Crystal record: LiCaIrH6 (F-43m)

This crystal was modelled from NaCaIrH6 (F-43m) by replacing Na by Li.

Method
The geometry is from r2SCAN (our DFT code, 500 eV cutoff) under symmetry constraints. Values from the hybrid HSE06 (VASP), PBEsol (VASP) and r2SCAN+SOC (VASP) follow a separate relaxation.

Computing times, on virtual CPUs of a shared AMD EPYC server
Method | k-points | One run
r2SCAN (our DFT code) | 6×6×6 | 22 s on 1 CPU
PBEsol (VASP) | 6×6×6 | not given
r2SCAN+SOC (VASP) | 6×6×6 | not given
DSH (VASP) | 3×3×3 | not given
HSE06 (VASP) | 3×3×3 | not given
RPA@r2SCAN (VASP) | n/a | not given
One run is the wall time to compute the 9-atom cell from scratch, at fixed geometry with those k-points, plus any analysis of its bands, orbitals and charges, which differs between methods. One run of DSH (VASP) leaves out the run for its permittivity. Semilocal runs correct the energies, forces and stresses of HSE06 (VASP) for a coarse k-mesh, and a single run's time leaves them out. The RPA's time for a cell covers about twenty starts of its program, on the primitive cell and several k-meshes, which count as one run.

The HSE06 k-mesh is coarse, which can put its gap about 0.05 eV off. A review of the runs doubts the band gap from DSH (VASP), as the k-points may have missed a band edge, or a crossing of bands.

Properties
Property | r2SCAN | HSE06 | PBEsol | r2SCAN+SOC
Band gap (eV) | 3.89 | 4.82 | 3.32 | 3.56
Formation energy (eV/atom) | −0.647 | −0.648 | −0.612 | n/a
Volume per atom (Å³) | 9.54 | 9.54 | 9.25 | 9.57
Mean static permittivity | 12.3 | n/a | 11.3 | n/a
Bulk modulus (GPa) | n/a | 49 | 50 | n/a
Harmonic-mean electron mass (m_e) | 0.508 | 0.501 | 0.491 | n/a
Long-wavelength refractive index | 1.97 | n/a | 2.09 | n/a
Shear modulus (GPa) | n/a | 26 | 30 | n/a

In r2SCAN the gap is nearly direct; the valence edge is mainly Ir d; the conduction edge is mainly H s and Ir d. N12 in the program VASP disagrees on the formation energy, giving −0.421 eV/atom.

Stability
At 0 K, r2SCAN finds no imaginary vibration at the zone centre. The RPA's numerical error is about 5 meV per atom in a crystal with a clear gap and 15 in one without, or at times three times that, so it doesn't resolve smaller differences. In RPA@r2SCAN (VASP), at the r2SCAN geometry, this crystal's formation energy from the elements is −0.551 eV/atom.

Structure
The crystal is cubic (F-43m). Its primitive cell in POSCAR format:
LiCaIrH6
1.0
0 3.501 3.501
3.501 0 3.501
3.501 3.501 0
H Li Ca Ir
6 1 1 1
Direct
0.9875 0.5125 0.5125
0.9875 0.9875 0.5125
0.5125 0.9875 0.9875
0.5125 0.5125 0.9875
0.5125 0.9875 0.5125
0.9875 0.5125 0.9875
0 0 0
0.5 0.5 0.5
0.75 0.75 0.75